Orthorhombic KInCr2F10 from first principles

The starting structure is that of RbIn3F10 (Pmma), with the In on one of its sites replaced by Cr, and Rb replaced by K.

Method
VASP relaxed the atoms and the lattice in PBE+U, with PBE PAW potentials (F, K_sv, Cr_pv, In_d), a 520 eV cutoff, Gaussian smearing of 0.05 eV, U = 3.7 eV on Cr d and 3×3×4 k-points along the computed cell's own vectors. r2SCAN was run once at that geometry, with no U, from the same starting spins. Its potential for Cr has the 3p shell in the core. The spins are collinear and spin–orbit coupling is left out, so no moment has an orbital part. An atom's moment is the part within a sphere round it, so the atoms' moments needn't add up to the cell's. In a test, such moments on V to Ni lay typically 0.2 to 0.4 μB from measured ordered moments. In a test, a search of spin orders like the one below ended with antiparallel spins for three in four known antiferromagnets, and with parallel ones for seven in eight ferromagnets.

Computing times, on virtual CPUs of a shared server
Method | k-points | Work | Runs | Total CPU time
PBE+U (VASP) | 3×3×4 | 1 cell of 28 atoms, relaxed | 7 | 4.3 h
r2SCAN (VASP) | 3×3×4 | 1 cell of 28 atoms, fixed geometry | 1 | 69 min
A total includes any relaxation, mostly from another method's geometry, and further runs for band edges, spin states, other properties or references, whose cells and meshes can differ.

A machine-learned potential finds that the relaxed structure, once disturbed, distorts and gains about 60 meV per atom or more. The PBE+U formation energy is against the pure elements, each relaxed by the same method but with no U on Cr. It includes the fitted corrections of Wang et al. (2021) that the Materials Project uses: −0.462 eV for each F and −1.999 eV for each Cr. In a test on known compounds, such values lay typically 0.05 eV per atom from measured enthalpies, and over 0.18 in one case of ten. It doesn't show whether the crystal is stable against other compounds.

Results
Property | Method and value
Net spin moment of the 28-atom cell | PBE+U gives 0.00 μB, r2SCAN gives 0.00 μB
Formation energy | PBE+U gives −2.886 eV/atom
Volume | PBE+U gives 13.66 Å³ per atom

In PBE+U the state given has antiparallel spins that cancel, and a gap at the computed k-points. Its spins started with sizes of 4 μB on Cr. The crystal was first relaxed from a start with parallel spins, and two other patterns of signs were then tried at that geometry. The lower lay 23 meV per atom of Cr below the first state, so it was relaxed in its turn and is the one given. The first had parallel spins, with a net moment of 12.00 μB for this cell. An order that wasn't tried may lie lower. The relaxation kept the symmetry of the atoms and their starting spins. Any distortions of under 0.02 Å were then averaged out.

Structure
The crystal is orthorhombic (Pmma). Its 28-atom cell in extended XYZ format, in Å:
28
Lattice="7.7485 0 0 0 7.6608 0 0 0 6.4442" pbc="T T T"
F 0.474 1.592 1.292
F 3.401 6.069 1.292
F 7.275 1.592 5.152
F 4.348 6.069 5.152
F 3.401 1.592 1.292
F 0.474 6.069 1.292
F 4.348 1.592 5.152
F 7.275 6.069 5.152
F 0 0 3.222
F 3.874 0 3.222
F 5.811 0 0.747
F 1.937 0 5.697
F 0.018 3.83 4.38
F 3.857 3.83 4.38
F 7.731 3.83 2.065
F 3.892 3.83 2.065
F 5.811 5.653 2.847
F 5.811 2.008 2.847
F 1.937 5.653 3.598
F 1.937 2.008 3.598
K 5.811 3.83 6.419
K 1.937 3.83 0.025
Cr 3.874 1.996 3.222
Cr 0 5.665 3.222
Cr 0 1.996 3.222
Cr 3.874 5.665 3.222
In 3.874 0 0
In 0 0 0

Spin moments in μB, in the same order of atoms:
PBE+U: 0.00 0.00 0.00 0.00 0.00 0.00 0.00 0.00 0.00 0.00 0.00 0.00 0.00 0.00 0.00 0.00 0.00 0.00 0.00 0.00 0.00 0.00 2.88 2.88 −2.88 −2.88 0.00 0.00
r2SCAN: 0.00 0.00 0.00 0.00 0.00 0.00 0.00 0.00 0.00 0.00 0.00 0.00 0.00 0.00 0.00 0.00 0.00 0.00 0.00 0.00 0.00 0.00 2.83 2.83 −2.83 −2.83 0.00 0.00